Computed properties of Mg2CdHgTe3Se (P1)

This crystal was modelled from Mg2CdHgTe4 (I-4; itself made from CdTe by substitution) by replacing 25% of the Te by Se in an ordered pattern.

We optimised the atoms and lattice with plane-wave r2SCAN in VASP. We then ran the hybrid HSE06 (VASP) on the result. For comparison we relaxed it with PBEsol (VASP).

Computing times, on virtual CPUs of a shared Intel Xeon server
Method | k-points | One run
r2SCAN (VASP) | 5×5×5 | not given
PBEsol (VASP) | 5×5×5 | not given
GLLB-SC (GPAW) | 5×5×5 | 5.9 min on 2 CPUs
HSE06 (VASP) | 3×3×3 | not given
One run is the wall time to compute the 8-atom cell from scratch, at fixed geometry with those k-points, plus any analysis of its bands, orbitals and charges, which differs between methods.

Spin-orbit coupling is left out of the properties listed below, though the crystal holds Hg and Te.

Band gap (eV): r2SCAN gives 1.50, HSE06 gives 1.85, PBEsol gives 0.99
Formation energy (eV/atom): r2SCAN gives −0.771, PBEsol gives −0.592
Volume per atom (Å³): r2SCAN gives 32.69, PBEsol gives 32.11
Bulk modulus (GPa): r2SCAN gives 41, PBEsol gives 41
Harmonic-mean electron mass (m_e): r2SCAN gives 0.150, PBEsol gives 0.106
Harmonic-mean hole mass (m_e): r2SCAN gives 0.33, PBEsol gives 0.24

In r2SCAN the gap is direct; the valence edge is mainly Te p.

At 0 K, PBEsol finds no imaginary vibration at the zone centre. Its r2SCAN energy of mixing from Mg2CdHgTe4 and Mg2CdHgSe4 in the I-4 structure is +6 meV/atom.

The crystal is triclinic (P1). Its primitive cell in fractional coordinates:
a, b, c = 7.84, 7.839, 7.844 Å; α, β, γ = 131.93°, 131.92°, 70.34°
Mg 0.5255 0.495 0.0018
Mg 0.2242 0.7305 0.4684
Cd 0.7546 0.2625 0.5233
Se 0.8759 0.3821 0.0073
Te 0.6101 0.6254 0.4853
Te 0.3775 0.8698 0.9932
Te 0.1353 0.1313 0.5176
Hg 0.9968 0.0033 0.0031

Mg has 1 Se at 2.57 and 3 Te at 2.79 to 2.80 Å; Cd has 1 Se at 2.69 and 3 Te at 2.82 to 2.85 Å; Hg has 1 Se at 2.78 and 3 Te at 2.82 to 2.85 Å.